Relaxed structures: La2Mn2CGe2

In La2Mn2CGe2, every Ge atom was replaced by Si or Ga. Each began in the structure of La2Mn2CGe2, and the atoms and the lattice relaxed within its symmetry.

La2Mn2CSi2 (C2/m), held on the lattice of La2Mn2CGe2, relaxed in PBEsol (VASP):
{"group": "C2/m", "cell": {"a": 11.103, "b": 4.077, "c": 7.233, "beta": 129.62}, "sites": [["C", "2a", 0, 0, 0], ["La", "4i", 0.0569, 0.5, 0.2946], ["Mn", "4i", 0.192, 0, 0.0818], ["Si", "4i", 0.1856, 0, 0.755]]}
